Relaxed structures from a DFT study of Sr on Si's site in GeSi (F-43m)

They can include metastable forms and reference structures, such as a clean host or a free molecule. Learned potentials proposed many of the starting structures, and made any amorphous part.

A periodic cell (Ge64Si63Sr, charge -1, atomic moments summing to 0.6 μB), relaxed in r2SCAN:
128
Lattice="-11.0936 0 11.0936 0 11.0936 11.0936 -11.0936 11.0936 0" pbc="T T T"
Ge -5.553 5.556 0.002
Ge -5.55 2.781 2.78
Ge -8.325 5.559 2.772
Ge -11.097 8.343 2.777
Ge -0.797 3.513 3.575
Si -9.654 9.728 4.123
Si -4.165 4.17 4.169
Si -6.937 6.946 4.161
Si -12.495 12.388 4.171
Ge -8.323 2.776 5.549
Ge -5.554 5.553 5.549
Ge -8.327 8.333 5.533
Ge -11.06 11.052 5.548
Ge -13.871 13.838 5.548
Ge -8.309 13.841 5.539
Ge -11.098 5.547 5.55
Si -6.941 4.171 6.935
Si -4.165 6.942 6.939
Si -9.713 6.961 6.913
Si -12.479 9.704 6.937
Si -6.936 9.715 6.926
Si -15.258 12.472 6.932
Si -9.719 12.487 6.934
Si -12.489 15.264 6.933
Ge -5.517 2.779 8.287
Ge -8.327 5.592 8.291
Ge -2.775 5.55 8.326
Ge -11.097 8.316 8.326
Ge -5.55 8.334 8.322
Ge -13.868 11.092 8.318
Ge -8.325 11.096 8.317
Ge -11.101 13.877 8.322
Ge -5.552 13.874 8.326
Ge -8.325 16.651 8.327
Si -17.932 12.402 9.613
Si -9.679 4.171 9.655
Si -12.477 6.916 9.708
Si -6.935 6.945 9.708
Si -15.24 9.698 9.703
Si -9.712 9.714 9.709
Si -4.155 9.716 9.708
Si -12.486 12.488 9.704
Si -6.94 12.484 9.71
Si -15.257 15.263 9.711
Si -9.713 15.265 9.711
Si -12.483 18.039 9.71
Ge -8.018 2.907 10.792
Ge -11.072 5.532 11.094
Ge -5.52 5.587 11.099
Ge -19.418 8.346 11.097
Ge -13.861 8.314 11.092
Ge -8.322 8.327 11.095
Ge -16.628 11.059 11.111
Ge -11.099 11.1 11.094
Ge -5.547 11.096 11.096
Ge -2.764 13.839 11.086
Ge -13.869 13.871 11.095
Ge -8.324 13.873 11.096
Ge -11.093 16.653 11.1
Ge -13.857 19.424 11.099
Ge -22.084 11.176 11.217
Si -12.447 20.817 12.428
Si -12.596 4.26 12.476
Si -9.711 6.944 12.484
Si -15.323 7.013 12.473
Si -12.482 9.711 12.481
Si -6.936 9.715 12.486
Si -18.085 9.761 12.514
Si -15.255 12.482 12.476
Si -9.71 12.488 12.483
Si -4.163 12.483 12.491
Si -17.975 15.261 12.456
Si -12.482 15.263 12.481
Si -6.938 15.263 12.485
Si -9.711 18.049 12.484
Si -15.238 18.053 12.485
Sr -21.091 13.504 12.766
Ge -8.319 5.531 13.845
Ge -19.535 11.179 13.757
Ge -13.871 22.141 13.834
Ge -13.964 5.649 13.865
Ge -11.102 8.325 13.877
Ge -5.555 8.316 13.871
Ge -16.692 8.376 13.866
Ge -13.873 11.093 13.869
Ge -8.322 11.1 13.872
Ge -16.655 13.834 13.882
Ge -11.097 13.872 13.87
Ge -13.872 16.642 13.871
Si -18.069 12.406 15.218
Si -15.26 15.244 15.247
Si -12.475 18.032 15.248
Si -12.498 6.957 15.271
Si -15.272 9.725 15.262
Si -9.707 9.711 15.257
Si -12.481 12.482 15.255
Si -6.932 12.487 15.259
Si -9.707 15.263 15.254
Si -18.029 18.01 15.252
Si -15.259 20.795 15.253
Si -20.793 15.354 15.37
Ge -16.648 11.12 16.646
Ge -11.096 11.093 16.646
Ge -13.869 13.866 16.644
Ge -16.641 16.627 16.643
Ge -19.412 19.409 16.637
Ge -13.866 19.409 16.64
Ge -16.641 22.183 16.641
Ge -11.09 5.65 16.736
Ge -13.878 8.346 16.652
Si -12.491 9.727 18.046
Si -15.261 12.486 18.032
Si -9.703 12.481 18.03
Si -12.471 15.242 18.036
Si -18.041 15.256 18.029
Si -15.253 18.023 18.028
Si -18.023 20.791 18.015
Si -20.793 18.109 18.096
Ge -13.876 11.123 19.421
Ge -11.105 13.834 19.433
Ge -13.868 16.625 19.415
Ge -16.64 19.406 19.415
Ge -19.43 22.153 19.403
Ge -11.094 8.377 19.466
Si -12.446 12.406 20.844
Si -15.253 15.253 20.815
Si -18.037 18.038 20.81
Si -20.836 20.855 20.86

A periodic cell (Ge64Si63Sr, charge +1, atomic moments summing to 0.6 μB), relaxed in r2SCAN:
128
Lattice="-11.0936 0 11.0936 0 11.0936 11.0936 -11.0936 11.0936 0" pbc="T T T"
Ge -5.552 2.787 2.77
Ge -8.321 5.565 2.767
Ge -11.094 8.328 2.78
Ge -0.54 3.154 3.311
Si -9.683 9.747 4.106
Si -4.174 4.184 4.154
Si -6.939 6.96 4.15
Si -12.572 12.359 4.257
Ge -5.549 0.006 5.541
Ge -8.318 2.786 5.534
Ge -11.09 5.551 5.54
Ge -5.548 5.577 5.539
Ge -8.319 8.37 5.512
Ge -8.309 13.835 5.543
Ge -2.802 2.809 5.578
Ge -11.057 11.055 5.578
Si -6.935 4.185 6.911
Si -9.719 6.997 6.879
Si -4.157 6.961 6.929
Si -12.484 9.696 6.946
Si -6.929 9.735 6.914
Si -15.254 12.478 6.933
Si -9.712 12.491 6.945
Si -12.474 15.279 6.95
Ge -8.297 5.65 8.244
Ge -5.517 2.811 8.292
Ge -2.765 5.581 8.322
Ge -11.091 8.316 8.333
Ge -5.534 8.364 8.308
Ge -13.861 11.099 8.322
Ge -8.315 11.099 8.318
Ge -11.09 13.881 8.326
Si -9.681 4.228 9.592
Si -17.931 12.354 9.616
Si -12.475 6.907 9.706
Si -6.923 6.984 9.696
Si -15.235 9.694 9.698
Si -9.71 9.724 9.703
Si -4.14 9.737 9.703
Si -12.476 12.492 9.703
Si -6.934 12.49 9.707
Si -15.229 15.279 9.708
Si -9.705 15.269 9.711
Si -12.467 18.055 9.715
Ge -7.757 3.176 10.529
Ge -16.64 5.549 11.09
Ge -11.062 5.537 11.116
Ge -5.473 5.645 11.07
Ge -19.401 8.331 11.088
Ge -13.849 8.313 11.092
Ge -8.316 8.347 11.089
Ge -2.737 8.372 11.092
Ge -16.603 11.053 11.125
Ge -11.092 11.104 11.094
Ge -5.543 11.101 11.089
Ge -2.769 13.84 11.085
Ge -13.853 13.879 11.09
Ge -8.318 13.875 11.092
Ge -11.087 16.658 11.095
Ge -22.069 11.151 11.208
Si -12.582 4.223 12.496
Si -15.298 6.99 12.464
Si -9.702 6.963 12.475
Si -18.074 9.746 12.502
Si -12.481 9.721 12.474
Si -6.929 9.725 12.482
Si -15.239 12.493 12.469
Si -9.705 12.495 12.478
Si -4.169 12.491 12.485
Sr -20.792 13.608 12.461
Si -17.916 15.314 12.458
Si -12.471 15.269 12.476
Si -6.938 15.269 12.479
Si -15.202 18.091 12.491
Si -9.704 18.05 12.477
Si -12.427 20.837 12.47
Ge -19.544 11.168 13.733
Ge -8.346 5.532 13.835
Ge -2.804 11.059 13.838
Ge -13.93 5.644 13.885
Ge -11.089 8.345 13.863
Ge -5.561 8.316 13.865
Ge -16.667 8.366 13.863
Ge -13.864 11.102 13.865
Ge -8.318 11.106 13.864
Ge -16.639 13.838 13.873
Ge -11.093 13.874 13.865
Ge -13.862 16.645 13.864
Si -18.08 12.426 15.194
Si -6.93 12.494 15.249
Si -15.254 15.255 15.244
Si -9.703 15.268 15.243
Si -18.028 17.999 15.246
Si -12.483 6.984 15.258
Si -15.266 9.737 15.251
Si -9.699 9.722 15.252
Si -12.476 12.489 15.251
Si -12.477 18.032 15.251
Si -15.268 20.789 15.259
Si -20.817 15.308 15.356
Ge -8.318 8.313 16.621
Ge -13.873 8.363 16.646
Ge -16.646 11.132 16.629
Ge -11.09 11.101 16.637
Ge -13.862 13.872 16.638
Ge -16.637 16.627 16.64
Ge -13.866 19.409 16.639
Ge -11.112 5.64 16.703
Si -12.477 9.737 18.041
Si -15.251 12.493 18.023
Si -9.696 12.492 18.013
Si -18.032 15.253 18.022
Si -12.468 15.257 18.027
Si -15.252 18.027 18.025
Si -18.018 20.788 18.008
Si -20.785 18.084 18.069
Ge -11.088 8.368 19.442
Ge -13.855 11.134 19.419
Ge -8.346 11.057 19.377
Ge -11.096 13.841 19.413
Ge -16.639 13.868 19.412
Ge -19.411 16.644 19.413
Ge -13.868 16.626 19.409
Ge -16.639 19.408 19.412
Si -15.249 15.253 20.805
Si -18.026 18.03 20.8
Si -20.81 20.836 20.847
Si -12.423 12.432 20.852

A periodic cell (Ge64Si63Sr, charge -2), relaxed in r2SCAN:
128
Lattice="-11.0936 0 11.0936 0 11.0936 11.0936 -11.0936 11.0936 0" pbc="T T T"
Ge -5.55 2.785 2.779
Ge -8.323 5.562 2.773
Ge -11.092 8.352 2.771
Ge -0.885 3.658 3.655
Si -9.649 9.719 4.136
Si -4.161 4.169 4.168
Si -6.938 6.955 4.162
Si -12.527 12.448 4.202
Ge -5.557 5.557 5.543
Ge -13.864 8.323 5.543
Ge -11.074 11.075 5.531
Ge -8.321 2.779 5.553
Ge -11.098 5.555 5.551
Ge -8.34 8.323 5.553
Ge -13.918 13.834 5.593
Si -6.938 4.174 6.941
Si -9.705 6.941 6.932
Si -4.165 6.944 6.933
Si -12.477 9.716 6.928
Si -6.936 9.713 6.923
Si -9.715 12.492 6.925
Si -12.49 15.263 6.927
Si -15.288 12.467 6.963
Ge -5.54 2.778 8.308
Ge -8.339 5.566 8.316
Ge -2.774 5.556 8.324
Ge -16.643 8.322 8.321
Ge -11.101 8.324 8.317
Ge -5.554 8.336 8.323
Ge -19.41 11.091 8.324
Ge -13.874 11.093 8.321
Ge -8.325 11.103 8.312
Ge -11.104 13.879 8.318
Ge -11.09 2.768 8.351
Si -9.63 4.127 9.707
Si -12.472 6.925 9.707
Si -6.933 6.936 9.704
Si -15.25 9.708 9.711
Si -9.709 9.711 9.703
Si -4.155 9.713 9.706
Si -17.985 12.489 9.662
Si -12.486 12.485 9.704
Si -6.935 12.487 9.704
Si -15.263 15.266 9.705
Si -9.713 15.263 9.705
Si -12.486 18.046 9.707
Ge -19.343 13.796 11.029
Ge -11.068 5.529 11.072
Ge -16.648 5.562 11.092
Ge -5.543 5.564 11.107
Ge -19.418 8.346 11.097
Ge -13.868 8.32 11.089
Ge -8.323 8.323 11.095
Ge -22.125 11.117 11.138
Ge -16.649 11.093 11.089
Ge -11.099 11.097 11.093
Ge -5.544 11.103 11.095
Ge -13.877 13.872 11.09
Ge -8.324 13.876 11.093
Ge -11.097 16.655 11.093
Ge -13.879 19.412 11.108
Si -18.024 15.223 12.404
Si -12.461 20.803 12.417
Si -12.584 4.265 12.46
Si -9.714 6.933 12.483
Si -15.327 7.011 12.467
Si -12.488 9.71 12.483
Si -6.932 9.711 12.481
Si -18.072 9.758 12.505
Si -15.267 12.486 12.477
Si -9.711 12.486 12.482
Si -4.156 12.491 12.485
Si -12.487 15.261 12.475
Si -6.936 15.262 12.483
Si -15.255 18.032 12.476
Si -9.712 18.044 12.481
Sr -21.345 13.232 12.96
Ge -13.963 5.647 13.849
Ge -19.484 11.149 13.8
Ge -19.393 16.624 13.835
Ge -13.853 22.166 13.839
Ge -11.101 8.327 13.873
Ge -16.687 8.377 13.856
Ge -13.878 11.101 13.867
Ge -8.322 11.097 13.871
Ge -16.671 13.861 13.862
Ge -11.099 13.877 13.869
Ge -13.873 16.648 13.87
Ge -16.64 19.415 13.871
Si -18.049 12.422 15.224
Si -15.264 15.243 15.24
Si -18.028 18.016 15.244
Si -12.47 18.038 15.242
Si -15.249 20.806 15.245
Si -12.492 6.944 15.264
Si -15.272 9.721 15.259
Si -9.711 9.71 15.261
Si -12.485 12.483 15.256
Si -6.933 12.485 15.258
Si -20.778 15.345 15.339
Si -9.705 15.262 15.256
Ge -13.872 8.343 16.642
Ge -16.643 11.123 16.646
Ge -19.396 13.856 16.626
Ge -13.875 13.873 16.646
Ge -16.638 16.637 16.64
Ge -19.41 19.412 16.638
Ge -16.642 22.183 16.642
Ge -11.096 11.103 16.65
Ge -22.165 16.731 16.722
Si -12.491 9.724 18.042
Si -15.264 12.486 18.032
Si -9.706 12.485 18.039
Si -12.468 15.242 18.035
Si -18.039 15.259 18.025
Si -15.252 18.029 18.027
Si -18.031 20.799 18.02
Si -20.791 18.098 18.091
Ge -11.089 8.368 19.448
Ge -13.879 11.125 19.415
Ge -16.646 13.886 19.414
Ge -13.865 16.636 19.412
Ge -19.416 16.657 19.419
Si -12.451 12.42 20.819
Si -15.254 15.257 20.808
Si -18.037 18.037 20.809
Si -20.824 20.835 20.826
Ge -13.856 13.855 22.167

A periodic cell (Ge64Si63Sr), relaxed in r2SCAN:
128
Lattice="-11.0936 0 11.0936 0 11.0936 11.0936 -11.0936 11.0936 0" pbc="T T T"
Ge -5.553 5.556 0.002
Ge -8.321 5.556 2.773
Ge -2.835 5.62 2.784
Ge -11.086 8.349 2.768
Ge -0.546 3.165 3.324
Si -9.654 9.743 4.105
Si -4.164 4.16 4.159
Si -6.932 6.94 4.161
Si -12.565 12.348 4.248
Ge -5.547 5.549 5.546
Ge -11.092 5.558 5.54
Ge -8.318 8.356 5.518
Ge -8.301 13.83 5.549
Ge -11.058 11.041 5.568
Ge -13.888 13.868 5.571
Si -6.933 4.159 6.928
Si -4.159 6.936 6.933
Si -9.71 6.982 6.887
Si -12.482 9.686 6.948
Si -6.925 9.716 6.922
Si -15.251 12.465 6.933
Si -9.713 12.477 6.942
Si -12.477 15.256 6.94
Ge -8.31 5.622 8.256
Ge -2.77 5.552 8.322
Ge -11.093 8.305 8.334
Ge -5.539 8.339 8.315
Ge -13.864 11.09 8.322
Ge -8.316 11.091 8.318
Ge -16.616 13.864 8.298
Ge -11.093 13.87 8.327
Ge -5.548 13.867 8.323
Si -9.692 4.206 9.605
Si -17.944 12.348 9.627
Si -12.48 6.899 9.708
Si -6.925 6.954 9.7
Si -15.24 9.688 9.703
Si -9.709 9.708 9.705
Si -4.146 9.718 9.701
Si -12.48 12.479 9.707
Si -6.935 12.479 9.709
Si -15.247 15.255 9.708
Si -9.709 15.261 9.711
Si -12.479 18.037 9.708
Ge -7.75 3.191 10.528
Ge -11.077 5.524 11.116
Ge -5.48 5.624 11.085
Ge -19.419 8.348 11.1
Ge -13.856 8.307 11.094
Ge -8.317 8.329 11.092
Ge -2.74 8.359 11.095
Ge -16.62 11.042 11.131
Ge -11.091 11.095 11.096
Ge -5.545 11.092 11.091
Ge -2.773 13.83 11.078
Ge -13.86 13.871 11.094
Ge -8.318 13.872 11.092
Ge -11.091 16.653 11.097
Ge -22.083 11.208 11.193
Si -12.421 20.84 12.43
Si -12.581 4.201 12.5
Si -9.706 6.943 12.481
Si -15.297 6.98 12.476
Si -18.079 9.74 12.533
Si -12.482 9.708 12.478
Si -6.93 9.708 12.485
Si -15.244 12.477 12.474
Si -9.706 12.487 12.48
Si -4.167 12.476 12.489
Sr -20.784 13.566 12.472
Si -17.921 15.301 12.47
Si -12.476 15.261 12.479
Si -6.936 15.259 12.483
Si -9.705 18.04 12.482
Si -15.204 18.078 12.484
Ge -2.791 11.043 13.834
Ge -19.512 11.201 13.765
Ge -8.339 5.526 13.853
Ge -11.096 8.329 13.87
Ge -16.668 8.352 13.868
Ge -13.868 11.092 13.871
Ge -8.322 11.097 13.865
Ge -16.636 13.831 13.887
Ge -11.095 13.871 13.869
Ge -5.552 13.869 13.868
Ge -13.86 16.652 13.866
Ge -16.651 19.399 13.868
Si -18.051 12.412 15.227
Si -15.247 15.252 15.243
Si -12.468 18.039 15.242
Si -12.485 6.952 15.261
Si -15.265 9.715 15.26
Si -9.702 9.708 15.257
Si -12.479 12.48 15.253
Si -6.932 12.477 15.254
Si -9.704 15.259 15.251
Si -18.027 17.995 15.256
Si -15.265 20.78 15.257
Si -20.815 15.296 15.359
Ge -13.87 8.339 16.646
Ge -16.633 11.119 16.647
Ge -11.096 11.093 16.642
Ge -13.864 13.869 16.639
Ge -8.319 13.869 16.634
Ge -16.636 16.619 16.645
Ge -19.413 19.401 16.632
Ge -13.867 19.402 16.641
Ge -16.64 22.182 16.639
Ge -11.101 5.622 16.704
Si -12.484 9.716 18.04
Si -15.252 12.488 18.027
Si -9.698 12.477 18.019
Si -18.037 15.249 18.033
Si -12.466 15.249 18.022
Si -15.252 18.015 18.028
Si -18.022 20.782 18.017
Si -20.795 18.075 18.075
Ge -11.091 8.356 19.445
Ge -8.354 11.044 19.396
Ge -13.872 11.12 19.407
Ge -11.108 13.831 19.413
Ge -13.87 16.615 19.412
Ge -19.414 16.65 19.421
Ge -16.639 19.401 19.414
Si -12.453 12.412 20.826
Si -15.258 15.248 20.814
Si -18.038 18.038 20.813
Si -20.85 20.837 20.856

A periodic cell (Ge64Si63Sr, charge +2), relaxed in r2SCAN:
128
Lattice="-11.0936 0 11.0936 0 11.0936 11.0936 -11.0936 11.0936 0" pbc="T T T"
Ge -5.547 5.548 0.005
Ge -11.013 11.075 0.079
Ge -8.406 11.092 2.686
Ge -5.555 2.787 2.78
Ge -8.32 5.557 2.776
Ge -2.844 5.646 2.805
Ge -0.566 3.198 3.345
Si -9.709 9.726 4.133
Si -4.176 4.179 4.165
Si -6.941 6.957 4.154
Si -12.579 12.372 4.263
Ge -8.316 2.787 5.538
Ge -11.091 5.549 5.547
Ge -5.548 5.578 5.547
Ge -8.314 8.354 5.53
Ge -2.813 2.804 5.591
Ge -0.028 5.638 5.615
Ge -11.075 11.063 5.587
Ge -8.323 13.851 5.555
Si -6.93 4.178 6.918
Si -9.725 6.985 6.892
Si -4.16 6.965 6.937
Si -6.94 9.741 6.923
Si -15.253 12.462 6.934
Si -12.491 9.688 6.951
Si -9.717 12.489 6.951
Si -12.481 15.272 6.955
Ge -5.502 2.804 8.28
Ge -8.288 5.643 8.253
Ge -2.77 5.578 8.324
Ge -11.093 8.317 8.338
Ge -5.535 8.368 8.311
Ge -13.862 11.095 8.325
Ge -8.321 11.107 8.329
Ge -11.095 13.88 8.334
Ge -5.551 13.871 8.328
Ge -8.321 16.644 8.323
Si -9.685 4.233 9.607
Si -17.925 12.374 9.608
Si -12.483 6.91 9.707
Si -6.922 6.987 9.699
Si -15.238 9.69 9.696
Si -9.713 9.722 9.708
Si -4.144 9.74 9.717
Si -12.482 12.487 9.707
Si -6.937 12.491 9.716
Si -15.234 15.271 9.708
Si -9.707 15.266 9.714
Si -12.47 18.048 9.719
Ge -7.768 3.179 10.546
Ge -11.069 5.548 11.12
Ge -5.482 5.637 11.064
Ge -13.852 8.318 11.095
Ge -8.317 8.35 11.094
Ge -2.754 8.35 11.091
Ge -16.602 11.064 11.112
Ge -11.093 11.107 11.097
Ge -5.55 11.105 11.098
Ge -13.856 13.879 11.095
Ge -8.322 13.878 11.098
Ge -2.778 13.851 11.103
Ge -11.09 16.651 11.099
Si -12.586 4.237 12.505
Si -15.298 6.988 12.464
Si -9.707 6.97 12.483
Si -18.056 9.727 12.48
Si -12.482 9.721 12.477
Si -6.931 9.721 12.49
Si -15.24 12.488 12.472
Si -9.707 12.492 12.482
Si -4.175 12.487 12.496
Sr -20.831 13.577 12.47
Si -17.928 15.321 12.465
Si -12.476 15.265 12.482
Si -6.938 15.264 12.484
Si -9.704 18.036 12.484
Si -15.212 18.075 12.498
Si -12.452 20.812 12.488
Ge -8.342 5.547 13.844
Ge -11.096 8.35 13.873
Ge -5.561 8.314 13.868
Ge -16.658 8.355 13.873
Ge -13.861 11.107 13.869
Ge -8.321 11.109 13.868
Ge -2.807 11.063 13.851
Ge -16.634 13.851 13.866
Ge -11.091 13.877 13.867
Ge -13.866 16.644 13.868
Ge -11.1 19.401 13.88
Si -18.087 12.47 15.196
Si -12.491 6.985 15.268
Si -15.267 9.74 15.25
Si -9.699 9.722 15.259
Si -12.473 12.491 15.252
Si -6.931 12.487 15.257
Si -15.251 15.254 15.25
Si -9.705 15.264 15.251
Si -18.025 18.003 15.259
Si -12.484 18.02 15.261
Si -15.269 20.781 15.266
Si -20.816 15.324 15.357
Ge -8.319 8.316 16.629
Ge -16.653 11.122 16.629
Ge -11.091 11.106 16.639
Ge -5.55 11.094 16.637
Ge -13.86 13.872 16.638
Ge -16.638 16.622 16.644
Ge -13.87 19.403 16.645
Ge -13.877 8.367 16.655
Si -12.472 9.74 18.045
Si -15.252 12.507 18.03
Si -9.693 12.488 18.016
Si -18.033 15.255 18.032
Si -12.473 15.254 18.029
Si -15.255 18.018 18.029
Si -18.015 20.783 18.014
Si -20.785 18.077 18.072
Ge -11.096 8.351 19.435
Ge -13.851 11.124 19.431
Ge -8.336 11.064 19.38
Ge -11.086 13.852 19.41
Ge -13.869 16.624 19.414
Ge -16.638 19.403 19.413
Si -15.254 15.254 20.81
Si -18.021 18.019 20.799
Si -20.792 20.813 20.831
Si -12.417 12.472 20.865
Ge -19.401 19.401 22.183

A periodic cell (Ge64Si63Sr, charge -1, atomic moments summing to 0.5 μB), relaxed in r2SCAN:
128
Lattice="-11.0936 0 11.0936 0 11.0936 11.0936 -11.0936 11.0936 0" pbc="T T T"
Ge -5.558 5.563 0.003
Ge -5.547 2.783 2.779
Ge -8.323 5.559 2.773
Ge -11.091 8.354 2.769
Ge -0.808 3.546 3.581
Si -9.653 9.727 4.127
Si -4.155 4.158 4.169
Si -6.934 6.942 4.163
Si -12.496 12.409 4.178
Ge -8.323 2.776 5.548
Ge -5.55 5.548 5.546
Ge -11.099 5.555 5.544
Ge -13.865 8.321 5.544
Ge -8.326 8.332 5.539
Ge -11.064 11.062 5.543
Ge -13.882 13.825 5.561
Si -6.936 4.16 6.936
Si -4.162 6.935 6.937
Si -9.712 6.956 6.914
Si -12.477 9.706 6.933
Si -6.933 9.71 6.93
Si -15.263 12.461 6.941
Si -9.713 12.485 6.933
Si -12.49 15.252 6.928
Ge -5.517 2.773 8.291
Ge -8.324 5.584 8.293
Ge -11.097 8.322 8.324
Ge -5.549 8.329 8.323
Ge -13.869 11.091 8.32
Ge -8.323 11.097 8.318
Ge -11.1 13.877 8.321
Ge -5.555 13.883 8.327
Ge -13.865 16.641 8.324
Si -17.937 12.403 9.617
Si -9.699 4.172 9.653
Si -12.48 6.924 9.703
Si -6.934 6.937 9.709
Si -15.242 9.697 9.706
Si -9.711 9.712 9.709
Si -4.157 9.711 9.707
Si -12.484 12.484 9.703
Si -6.937 12.483 9.709
Si -15.257 15.255 9.709
Si -9.712 15.26 9.709
Si -12.483 18.038 9.707
Ge -8.004 2.948 10.774
Ge -11.086 5.545 11.094
Ge -5.522 5.58 11.1
Ge -13.866 8.316 11.095
Ge -8.321 8.326 11.094
Ge -2.768 8.33 11.1
Ge -19.424 8.352 11.103
Ge -16.631 11.062 11.114
Ge -11.1 11.1 11.096
Ge -5.546 11.099 11.096
Ge -13.867 13.871 11.094
Ge -8.322 13.875 11.096
Ge -11.093 16.653 11.096
Ge -22.115 11.182 11.184
Si -12.45 20.82 12.425
Si -12.594 4.248 12.468
Si -9.714 6.945 12.485
Si -15.323 7.004 12.474
Si -12.485 9.708 12.482
Si -6.935 9.712 12.483
Si -18.083 9.756 12.524
Si -15.254 12.481 12.477
Si -9.708 12.484 12.483
Si -4.159 12.485 12.486
Si -17.977 15.262 12.472
Si -12.481 15.261 12.479
Si -6.935 15.259 12.486
Si -15.236 18.048 12.486
Si -9.711 18.043 12.483
Sr -21.096 13.458 12.773
Ge -19.504 11.182 13.791
Ge -13.863 22.158 13.839
Ge -8.323 5.544 13.858
Ge -13.958 5.637 13.858
Ge -11.107 8.325 13.879
Ge -5.552 8.32 13.87
Ge -16.684 8.372 13.866
Ge -13.872 11.096 13.871
Ge -8.322 11.099 13.873
Ge -16.648 13.838 13.889
Ge -11.096 13.874 13.869
Ge -13.867 16.647 13.871
Si -18.05 12.415 15.238
Si -15.256 15.249 15.249
Si -12.471 18.042 15.242
Si -15.253 20.799 15.249
Si -12.494 6.938 15.268
Si -15.267 9.718 15.263
Si -9.709 9.708 15.257
Si -12.481 12.481 15.255
Si -6.93 12.484 15.258
Si -9.705 15.26 15.254
Si -18.024 18.016 15.254
Si -20.787 15.34 15.368
Ge -13.872 8.338 16.647
Ge -8.322 8.316 16.639
Ge -11.098 11.095 16.645
Ge -19.39 13.849 16.641
Ge -13.871 13.867 16.644
Ge -16.641 16.631 16.646
Ge -16.642 22.182 16.641
Ge -16.638 11.115 16.655
Ge -22.178 16.731 16.732
Si -12.491 9.72 18.043
Si -15.264 12.49 18.035
Si -9.706 12.48 18.028
Si -12.475 15.249 18.027
Si -18.041 15.26 18.036
Si -15.254 18.027 18.026
Si -18.026 20.789 18.016
Si -20.795 18.1 18.097
Ge -13.884 11.118 19.411
Ge -8.34 11.063 19.403
Ge -11.117 13.838 19.422
Ge -13.871 16.633 19.412
Ge -19.418 16.661 19.427
Ge -16.643 19.41 19.416
Ge -11.092 8.375 19.46
Si -12.467 12.415 20.824
Si -15.261 15.26 20.81
Si -18.04 18.042 20.816
Si -20.843 20.852 20.857
Ge -13.868 13.852 22.165

A periodic cell (Ge64Si63Sr, charge +1, atomic moments summing to 0.6 μB), relaxed in r2SCAN:
128
Lattice="-11.0936 0 11.0936 0 11.0936 11.0936 -11.0936 11.0936 0" pbc="T T T"
Ge -5.551 2.789 2.773
Ge -8.319 5.565 2.77
Ge -11.092 8.332 2.773
Ge -0.552 3.186 3.327
Si -9.685 9.735 4.12
Si -4.167 4.178 4.157
Si -6.933 6.955 4.152
Si -12.572 12.367 4.252
Ge -5.547 0.005 5.54
Ge -8.316 2.788 5.536
Ge -11.09 5.559 5.539
Ge -5.545 5.571 5.542
Ge -8.314 8.359 5.521
Ge -8.315 13.85 5.548
Ge -2.802 2.796 5.576
Ge -11.066 11.059 5.574
Si -6.929 4.176 6.918
Si -9.716 6.988 6.886
Si -4.157 6.957 6.93
Si -12.484 9.693 6.946
Si -6.931 9.735 6.917
Si -15.25 12.47 6.929
Si -9.714 12.488 6.943
Si -12.477 15.271 6.942
Ge -5.509 2.795 8.284
Ge -8.295 5.64 8.251
Ge -2.767 5.574 8.319
Ge -11.09 8.317 8.332
Ge -5.533 8.363 8.307
Ge -13.861 11.098 8.319
Ge -8.317 11.104 8.32
Ge -11.093 13.882 8.326
Si -9.685 4.227 9.603
Si -17.931 12.369 9.611
Si -12.478 6.911 9.704
Si -6.919 6.978 9.693
Si -15.236 9.693 9.694
Si -9.71 9.721 9.704
Si -4.142 9.736 9.704
Si -12.479 12.489 9.703
Si -6.934 12.49 9.708
Si -15.237 15.27 9.702
Si -9.706 15.269 9.708
Si -12.471 18.049 9.709
Ge -7.76 3.187 10.537
Ge -11.07 5.543 11.113
Ge -16.642 5.558 11.093
Ge -5.477 5.638 11.069
Ge -19.408 8.333 11.088
Ge -13.852 8.317 11.09
Ge -8.313 8.345 11.087
Ge -2.745 8.361 11.089
Ge -16.607 11.06 11.114
Ge -11.091 11.108 11.093
Ge -5.546 11.104 11.091
Ge -13.856 13.881 11.09
Ge -8.318 13.881 11.091
Ge -2.776 13.851 11.088
Ge -11.089 16.658 11.093
Ge -22.096 11.139 11.177
Si -12.581 4.226 12.497
Si -15.296 6.99 12.466
Si -9.703 6.964 12.477
Si -18.061 9.736 12.496
Si -12.479 9.719 12.472
Si -6.93 9.721 12.484
Si -15.239 12.488 12.467
Si -9.704 12.496 12.477
Si -4.17 12.488 12.487
Sr -20.803 13.566 12.473
Si -17.923 15.321 12.461
Si -12.473 15.269 12.476
Si -6.935 15.268 12.48
Si -9.703 18.045 12.477
Si -15.206 18.082 12.488
Si -12.438 20.83 12.459
Ge -8.339 5.544 13.844
Ge -19.498 11.139 13.775
Ge -2.799 11.061 13.84
Ge -13.93 5.64 13.883
Ge -11.094 8.344 13.868
Ge -5.556 8.317 13.864
Ge -16.66 8.36 13.866
Ge -13.861 11.104 13.865
Ge -8.319 11.11 13.863
Ge -16.633 13.85 13.867
Ge -11.09 13.881 13.864
Ge -13.86 16.653 13.862
Si -18.068 12.455 15.207
Si -12.472 12.49 15.247
Si -15.248 15.258 15.241
Si -9.702 15.268 15.246
Si -12.475 18.034 15.248
Si -12.487 6.975 15.261
Si -15.263 9.734 15.25
Si -9.698 9.72 15.252
Si -6.929 12.49 15.252
Si -18.023 18.006 15.252
Si -15.265 20.788 15.258
Si -20.816 15.32 15.353
Ge -8.316 8.318 16.625
Ge -13.872 8.361 16.646
Ge -16.642 11.128 16.631
Ge -11.091 11.104 16.636
Ge -13.858 13.878 16.631
Ge -16.635 16.626 16.64
Ge -13.866 19.41 16.639
Ge -11.109 5.638 16.703
Si -12.477 9.735 18.038
Si -15.249 12.507 18.021
Si -9.694 12.489 18.013
Si -18.034 15.258 18.027
Si -12.469 15.26 18.022
Si -15.251 18.023 18.023
Si -18.015 20.788 18.01
Si -20.787 18.084 18.068
Ge -11.092 8.36 19.434
Ge -13.858 11.131 19.415
Ge -8.341 11.061 19.382
Ge -16.642 13.875 19.414
Ge -11.094 13.851 19.406
Ge -13.868 16.628 19.41
Ge -19.413 16.652 19.414
Ge -16.638 19.407 19.41
Si -12.433 12.456 20.842
Si -15.255 15.258 20.806
Si -18.028 18.032 20.801
Si -20.817 20.829 20.836
